Relaxed structures: Mg4AlNbO8

Shear strain was applied to Mg4AlNbO8 between [001] and [100]. The strain is the decrease of the right angle between them, in hundredths of a radian. Only the atoms relaxed in the strained cells.

Mg4AlNbO8 (I-4), +1.12% shear strain between [001] and [100], relaxed in PBE (VASP):
14
Lattice="3.4511 -3.5857 3.6051 3.4915 3.6245 -3.6051 -3.4511 3.5857 3.6051" pbc="T T T"
O 2.727 3.475 -1.505
O 0.79 5.117 -0.146
Nb 3.471 0.027 0.001
Al 1.756 3.611 0.002
O 4.516 1.563 0.136
O 0.78 2.105 0.144
Mg -0.744 5.446 0.998
O 2.436 -0.122 1.541
O 2.726 3.765 1.506
Mg 0.771 1.003 1.761
Mg 4.268 2.629 1.846
O -1.015 3.736 2.063
Mg 2.689 -1.83 2.605
O 1.045 2.067 3.469

Mg4AlNbO8 (I-4), +2.25% shear strain between [001] and [100], relaxed in PBE (VASP):
14
Lattice="3.4308 -3.566 3.6051 3.5119 3.6441 -3.6051 -3.4308 3.566 3.6051" pbc="T T T"
O 2.748 3.489 -1.505
O 0.816 5.123 -0.147
Nb 3.47 0.054 0.002
Al 1.777 3.618 0.003
O 4.526 1.585 0.136
O 0.796 2.111 0.143
Mg -0.715 5.442 0.997
O 2.436 -0.108 1.541
O 2.747 3.78 1.506
Mg 0.769 1.006 1.762
Mg 4.291 2.651 1.846
O -0.995 3.73 2.062
Mg 2.68 -1.815 2.604
O 1.056 2.071 3.469

Mg4AlNbO8 (I-4), +3.38% shear strain between [001] and [100], relaxed in PBE (VASP):
14
Lattice="3.4104 -3.5464 3.6051 3.5323 3.6638 -3.6051 -3.4104 3.5464 3.6051" pbc="T T T"
O 2.77 3.504 -1.504
O 0.842 5.13 -0.148
Nb 3.467 0.082 0.003
Al 1.798 3.625 0.005
O 4.535 1.606 0.136
O 0.812 2.117 0.142
Mg -0.685 5.439 0.996
O 2.435 -0.095 1.542
O 2.768 3.795 1.506
Mg 0.766 1.011 1.764
Mg 4.314 2.673 1.846
O -0.975 3.724 2.061
Mg 2.67 -1.8 2.603
O 1.066 2.075 3.469
